Relaxed structures: MgRu4FeGa2

One point defect at a time was put into MgRu4FeGa2: Mg-on-Ga antisite (8-fold site); Mg-on-Ga antisite (14-fold site). The perfect cell has 32 atoms. Its lattice was held, and the atoms relaxed.

MgRu4FeGa2 (P4/mmm), spin-polarized, not the ground state, relaxed in PBEsol:
{"group": "P4/mmm", "cell": {"a": 4.202, "c": 6.048}, "sites": [["Fe", "1d", 0.5, 0.5, 0.5], ["Ga", "1b", 0, 0, 0.5], ["Ga", "1c", 0.5, 0.5, 0], ["Mg", "1a", 0, 0, 0], ["Ru", "4i", 0, 0.5, 0.2631]]}

A neutral Mg-on-Ga antisite (8-fold site) in MgRu4FeGa2 (P4/mmm), 32-atom cell, spin-polarized, not the ground state, relaxed in PBEsol:
{"group": "I4/mmm", "cell": {"a": 8.404, "c": 12.095}, "sites": [["Fe", "8h", 0.2483, 0.2483, 0], ["Ga", "2b", 0, 0, 0.5], ["Ga", "4c", 0, 0.5, 0], ["Ga", "8f", 0.25, 0.25, 0.25], ["Mg", "2a", 0, 0, 0], ["Mg", "4d", 0, 0.5, 0.25], ["Mg", "4e", 0, 0, 0.249], ["Ru", "16n", 0, 0.2494, 0.382], ["Ru", "16n", 0, 0.2538, 0.1201]]}

A neutral Mg-on-Ga antisite (14-fold site) in MgRu4FeGa2 (P4/mmm), 32-atom cell, spin-polarized, not the ground state, relaxed in PBEsol:
{"group": "I4/mmm", "cell": {"a": 8.404, "c": 12.095}, "sites": [["Fe", "4d", 0, 0.5, 0.25], ["Fe", "4e", 0, 0, 0.2485], ["Ga", "2b", 0, 0, 0.5], ["Ga", "4c", 0, 0.5, 0], ["Ga", "8f", 0.25, 0.25, 0.25], ["Mg", "2a", 0, 0, 0], ["Mg", "8h", 0.2488, 0.2488, 0], ["Ru", "16n", 0, 0.2487, 0.369], ["Ru", "16n", 0, 0.2549, 0.1338]]}
